Relaxed structures from a DFT study of In on Ga's site in GaSb (F-43m); neutral

They can include metastable forms, forms that only their symmetry keeps from distorting, and reference structures, such as a clean host or a free molecule. Many lattices were held, and may come from another functional.

A supercell with the defect (31 Ga, 1 In and 32 Sb atoms), relaxed in r2SCAN:
64
Lattice="0 12.2716 0 -12.2716 0 0 0 0 12.2716" pbc="T T T"
Ga -9.181 3.089 0.002
Ga -3.091 3.09 -0.001
Ga -6.138 6.136 0
Ga 0.001 6.134 0.001
Ga -9.18 9.179 -0.001
Ga -3.092 9.179 0.001
Ga -6.135 12.27 0.001
Sb -4.601 1.533 1.533
Sb -7.658 4.614 1.536
Sb -1.532 4.601 1.533
Sb -10.737 7.67 1.533
Sb -4.614 7.658 1.537
Sb -7.669 10.738 1.534
Sb -10.665 1.606 1.606
Sb -1.607 10.664 1.606
Ga -9.181 0.001 3.091
Ga -6.134 3.068 3.068
Ga 0.001 3.09 3.092
Ga -9.204 6.137 3.069
Ga -3.069 6.132 3.067
Ga -6.138 9.204 3.069
Ga -0.002 9.18 3.091
Ga -3.09 12.27 3.091
Sb -7.658 1.539 4.613
Sb -1.532 1.533 4.602
Sb -10.735 4.615 4.614
Sb -4.601 4.601 4.601
Sb -7.669 7.669 4.602
Sb -1.538 7.659 4.612
Sb -10.737 10.738 4.601
Sb -4.614 10.737 4.614
Ga -6.138 0.001 6.136
Ga -9.205 3.068 6.138
Ga -3.067 3.067 6.134
Ga -6.135 6.134 6.137
Ga -0.002 6.137 6.136
Ga -9.204 9.202 6.134
Ga -3.069 9.204 6.138
Ga 0.001 12.27 6.137
Sb -10.737 1.533 7.67
Sb -4.614 1.538 7.657
Sb -7.669 4.601 7.67
Sb -1.536 4.614 7.658
Sb -10.734 7.657 7.658
Sb -4.6 7.67 7.67
Sb -7.656 10.734 7.657
Sb -1.533 10.738 7.67
Ga -3.092 0 9.18
Ga -6.138 3.067 9.205
Ga -0.002 3.09 9.181
Ga -9.204 6.131 9.204
Ga -3.068 6.137 9.205
Ga -6.133 9.203 9.204
Ga 0 9.178 9.18
Ga -9.18 12.269 9.181
Sb -7.669 1.533 10.738
Sb -1.607 1.607 10.664
Sb -10.737 4.6 10.738
Sb -4.613 4.615 10.736
Sb -7.658 7.658 10.733
Sb -1.532 7.669 10.738
Sb -10.664 10.663 10.663
Sb -4.601 10.738 10.738
In -0.001 12.269 12.27

A supercell with the defect (107 Ga, 1 In and 108 Sb atoms), relaxed in r2SCAN:
216
Lattice="0 18.4074 0 -18.4074 0 0 0 0 18.4074" pbc="T T T"
Ga -12.268 0 0
Ga -6.138 0 -0.001
Ga -15.314 3.093 0.001
Ga -9.203 3.07 0
Ga -12.26 6.147 0
Ga -6.149 6.15 0.001
Ga 0.001 6.138 0
Ga -15.337 9.203 0
Ga -9.205 9.203 0.001
Ga -3.069 9.204 -0.001
Ga -12.259 12.26 -0.001
Ga -6.15 12.258 0
Ga 0.001 12.269 -0.001
Ga -9.202 15.338 -0.001
Ga -3.096 15.311 0
In -0.004 18.403 0.001
Sb -10.737 1.534 1.535
Sb -4.603 1.533 1.533
Sb -13.789 4.621 1.537
Sb -7.671 4.603 1.535
Sb -1.533 4.601 1.533
Sb -16.873 7.671 1.535
Sb -10.734 7.674 1.538
Sb -4.603 7.67 1.535
Sb -13.804 10.737 1.534
Sb -7.677 10.73 1.538
Sb -1.534 10.736 1.535
Sb -16.874 13.804 1.534
Sb -10.737 13.804 1.534
Sb -4.624 13.785 1.537
Sb -13.805 16.874 1.534
Sb -7.671 16.873 1.535
Sb -16.8 1.607 1.609
Sb -1.615 16.793 1.613
Ga -15.311 0.004 3.095
Ga -9.203 0.001 3.069
Ga -3.096 -0.001 3.096
Ga -18.405 3.094 3.094
Ga -12.268 3.071 3.069
Ga -6.135 3.068 3.067
Ga -15.339 6.14 3.07
Ga -9.202 6.137 3.07
Ga -3.066 6.136 3.066
Ga -12.272 9.206 3.07
Ga -6.135 9.202 3.069
Ga 0.001 9.205 3.069
Ga -15.339 12.272 3.067
Ga -9.205 12.271 3.069
Ga -3.07 12.268 3.068
Ga -12.271 15.34 3.066
Ga -6.139 15.339 3.07
Ga -0.002 15.312 3.095
Sb -13.785 1.538 4.623
Sb -7.67 1.535 4.604
Sb -1.533 1.532 4.603
Sb -16.873 4.621 4.623
Sb -10.737 4.604 4.604
Sb -4.601 4.601 4.602
Sb -13.805 7.671 4.604
Sb -7.669 7.669 4.603
Sb -1.534 7.67 4.603
Sb -16.873 10.738 4.603
Sb -10.738 10.737 4.603
Sb -4.604 10.736 4.603
Sb -13.805 13.805 4.602
Sb -7.671 13.804 4.604
Sb -1.54 13.786 4.621
Sb -16.874 16.874 4.602
Sb -10.737 16.873 4.603
Sb -4.624 16.873 4.624
Ga -12.258 0 6.148
Ga 0.001 0 6.138
Ga -15.338 3.071 6.14
Ga -9.202 3.071 6.136
Ga -3.066 3.068 6.135
Ga -12.271 6.138 6.136
Ga -6.135 6.136 6.135
Ga 0 6.15 6.149
Ga -15.338 9.206 6.136
Ga -9.202 9.204 6.135
Ga -3.07 9.202 6.135
Ga -12.271 12.272 6.135
Ga -6.135 12.272 6.136
Ga -0.002 12.26 6.147
Ga -15.339 15.34 6.134
Ga -9.205 15.338 6.135
Ga -3.071 15.34 6.139
Ga -6.15 0.002 6.15
Sb -16.873 1.534 7.671
Sb -10.733 1.538 7.676
Sb -4.603 1.535 7.671
Sb -13.805 4.604 7.672
Sb -7.669 4.602 7.67
Sb -1.535 4.602 7.671
Sb -16.871 7.677 7.677
Sb -10.737 7.67 7.67
Sb -4.603 7.669 7.67
Sb -13.804 10.738 7.67
Sb -7.669 10.737 7.67
Sb -1.538 10.731 7.675
Sb -16.873 13.803 7.67
Sb -10.738 13.804 7.67
Sb -4.603 13.804 7.672
Sb -13.805 16.872 7.67
Sb -7.677 16.87 7.677
Sb -1.534 16.873 7.671
Ga -15.337 0 9.203
Ga -9.205 0.001 9.203
Ga -3.069 0.001 9.203
Ga -12.272 3.071 9.205
Ga -6.136 3.07 9.203
Ga 0.001 3.07 9.204
Ga -15.338 6.137 9.205
Ga -9.202 6.137 9.203
Ga -3.069 6.137 9.202
Ga -12.27 9.204 9.203
Ga -6.135 9.204 9.203
Ga -0.001 9.205 9.203
Ga -15.338 12.271 9.202
Ga -9.202 12.271 9.203
Ga -3.069 12.272 9.205
Ga -12.271 15.337 9.202
Ga -6.135 15.338 9.205
Ga 0.001 15.338 9.203
Sb -13.804 1.534 10.737
Sb -7.677 1.536 10.732
Sb -1.534 1.534 10.737
Sb -16.873 4.602 10.738
Sb -10.737 4.603 10.738
Sb -4.604 4.603 10.737
Sb -13.804 7.669 10.738
Sb -7.669 7.67 10.737
Sb -1.537 7.675 10.733
Sb -16.87 10.73 10.732
Sb -10.737 10.737 10.737
Sb -4.603 10.738 10.738
Sb -13.804 13.803 10.736
Sb -7.669 13.804 10.738
Sb -1.534 13.804 10.737
Sb -16.873 16.872 10.737
Sb -10.732 16.869 10.732
Sb -4.602 16.872 10.737
Ga -12.257 0.001 12.258
Ga -6.15 -0.001 12.257
Ga 0.001 0 12.269
Ga -15.339 3.067 12.272
Ga -9.204 3.07 12.271
Ga -3.07 3.07 12.267
Ga -12.27 6.136 12.271
Ga -6.136 6.137 12.271
Ga 0 6.148 12.259
Ga -15.337 9.202 12.271
Ga -9.202 9.204 12.27
Ga -3.069 9.205 12.271
Ga -12.27 12.271 12.27
Ga -6.134 12.272 12.271
Ga 0.002 12.259 12.259
Ga -15.336 15.338 12.268
Ga -9.202 15.337 12.271
Ga -3.066 15.34 12.271
Sb -16.874 1.533 13.805
Sb -10.737 1.534 13.805
Sb -4.625 1.536 13.784
Sb -13.805 4.601 13.806
Sb -7.672 4.604 13.805
Sb -1.538 4.621 13.788
Sb -16.873 7.669 13.805
Sb -10.738 7.669 13.804
Sb -4.604 7.672 13.805
Sb -13.804 10.735 13.804
Sb -7.669 10.738 13.805
Sb -1.534 10.736 13.805
Sb -16.87 13.785 13.788
Sb -10.736 13.803 13.804
Sb -4.601 13.805 13.806
Sb -13.785 16.872 13.786
Sb -7.67 16.872 13.805
Sb -1.533 16.874 13.805
Ga -15.313 -0.002 15.313
Ga -9.203 0 15.337
Ga -3.096 0.004 15.31
Ga -12.271 3.067 15.34
Ga -6.139 3.071 15.338
Ga -0.002 3.094 15.312
Ga -15.339 6.134 15.339
Ga -9.205 6.137 15.338
Ga -3.07 6.141 15.339
Ga -12.271 9.202 15.337
Ga -6.136 9.205 15.338
Ga 0.001 9.203 15.337
Ga -15.337 12.267 15.337
Ga -9.202 12.271 15.337
Ga -3.066 12.271 15.339
Ga -12.266 15.339 15.336
Ga -6.134 15.34 15.339
Ga 0.002 15.312 15.311
Sb -1.61 1.608 16.798
Sb -16.799 16.796 16.798
Sb -13.805 1.532 16.875
Sb -7.671 1.534 16.873
Sb -16.874 4.601 16.874
Sb -10.737 4.602 16.874
Sb -4.623 4.623 16.872
Sb -13.805 7.669 16.873
Sb -7.677 7.676 16.872
Sb -1.534 7.67 16.874
Sb -16.873 10.735 16.873
Sb -10.732 10.73 16.87
Sb -4.603 10.737 16.874
Sb -13.786 13.786 16.869
Sb -7.67 13.804 16.873
Sb -1.533 13.804 16.874
Sb -10.736 16.872 16.873
Sb -4.603 16.874 16.874
Ga -3.095 3.095 18.404
Ga -15.311 15.312 18.405

A supercell with the defect (31 Ga, 1 In and 32 Sb atoms), relaxed in HSE06 with r2SCAN's correction to the forces for the k-mesh:
64
Lattice="0 12.2056 0 -12.2056 0 0 0 0 12.2056" pbc="T T T"
Ga -6.103 -0.001 0
In 0 0 0
Ga -9.132 3.072 0.001
Ga -3.074 3.073 0
Ga -6.103 6.102 0
Ga 0 6.102 0
Ga -9.132 9.131 0
Ga -3.074 9.131 0
Sb -4.577 1.525 1.526
Sb -7.617 4.588 1.528
Sb -1.525 4.577 1.526
Sb -10.68 7.628 1.525
Sb -4.588 7.617 1.528
Sb -7.628 10.68 1.525
Sb -10.606 1.598 1.599
Sb -1.599 10.607 1.598
Ga -9.132 -0.001 3.075
Ga -3.074 -0.001 3.074
Ga -6.102 3.051 3.052
Ga 0 3.073 3.075
Ga -9.154 6.104 3.051
Ga -3.052 6.1 3.052
Ga -0.001 9.131 3.074
Ga -6.105 9.154 3.052
Sb -7.617 1.528 4.589
Sb -1.525 1.525 4.577
Sb -10.677 4.588 4.588
Sb -4.577 4.577 4.577
Sb -7.628 7.628 4.576
Sb -1.528 7.617 4.589
Sb -10.681 10.68 4.577
Sb -4.587 10.677 4.588
Ga -6.102 -0.001 6.103
Ga 0 0 6.103
Ga -9.154 3.051 6.104
Ga -3.052 3.051 6.101
Ga -6.103 6.103 6.103
Ga 0 6.102 6.103
Ga -9.154 9.153 6.101
Ga -3.051 9.154 6.105
Sb -10.679 1.525 7.628
Sb -4.588 1.528 7.617
Sb -7.628 4.577 7.629
Sb -1.528 4.588 7.617
Sb -10.677 7.617 7.617
Sb -4.576 7.629 7.629
Sb -7.616 10.676 7.616
Sb -1.525 10.68 7.629
Ga -3.074 0 9.132
Ga -0.001 3.073 9.132
Ga 0 9.131 9.132
Ga -9.131 12.204 9.131
Ga -6.104 3.051 9.154
Ga -9.154 6.1 9.154
Ga -3.052 6.103 9.154
Ga -6.101 9.153 9.154
Sb -1.598 1.599 10.607
Sb -10.606 10.607 10.606
Sb -7.628 1.525 10.68
Sb -10.68 4.577 10.68
Sb -4.588 4.588 10.677
Sb -7.617 7.617 10.677
Sb -1.525 7.628 10.68
Sb -4.577 10.68 10.68

A supercell with the defect (31 Ga, 1 In and 32 Sb atoms), relaxed in PBEsol with r2SCAN's correction to the forces for the k-mesh:
64
Lattice="0 12.2541 0 -12.2541 0 0 0 0 12.2541" pbc="T T T"
Ga -6.127 -0.001 0
Ga -9.169 3.083 0
Ga -3.086 3.085 0.001
Ga -6.127 6.127 0
Ga 0 6.126 0
Ga -9.168 9.167 0.001
Ga -3.087 9.167 0
In -0.001 12.25 0.001
Sb -4.595 1.532 1.531
Sb -7.648 4.607 1.533
Sb -1.53 4.594 1.531
Sb -4.606 7.647 1.535
Sb -10.722 7.659 1.531
Sb -7.658 10.722 1.531
Sb -10.653 1.6 1.601
Sb -1.604 10.65 1.603
Ga -3.086 0 3.086
Ga -6.126 3.064 3.063
Ga 0 3.084 3.086
Ga -9.19 6.128 3.063
Ga -3.064 6.124 3.063
Ga -6.128 9.19 3.064
Ga 0 9.167 3.086
Ga -9.169 12.253 3.086
Sb -7.648 1.535 4.605
Sb -1.531 1.531 4.595
Sb -10.72 4.607 4.606
Sb -4.595 4.595 4.595
Sb -1.535 7.648 4.606
Sb -7.658 7.659 4.595
Sb -10.722 10.722 4.595
Sb -4.606 10.721 4.607
Ga -6.127 0.001 6.127
Ga 0 0 6.128
Ga -9.191 3.064 6.128
Ga -3.063 3.064 6.126
Ga -6.127 6.127 6.127
Ga 0 6.128 6.127
Ga -9.19 9.191 6.126
Ga -3.064 9.191 6.128
Sb -4.605 1.535 7.648
Sb -1.533 4.607 7.647
Sb -10.717 7.647 7.648
Sb -7.647 10.721 7.648
Sb -10.722 1.532 7.659
Sb -7.658 4.595 7.659
Sb -4.595 7.659 7.659
Sb -1.53 10.722 7.659
Ga -9.169 0 9.169
Ga -3.086 -0.001 9.169
Ga -6.128 3.063 9.191
Ga 0 3.084 9.169
Ga -9.19 6.123 9.191
Ga -3.064 6.128 9.19
Ga -6.126 9.19 9.19
Ga 0 9.166 9.168
Sb -7.658 1.531 10.722
Sb -1.601 1.601 10.653
Sb -10.723 4.594 10.723
Sb -4.605 4.607 10.72
Sb -7.648 7.647 10.719
Sb -1.531 7.658 10.722
Sb -10.651 10.65 10.652
Sb -4.595 10.722 10.722
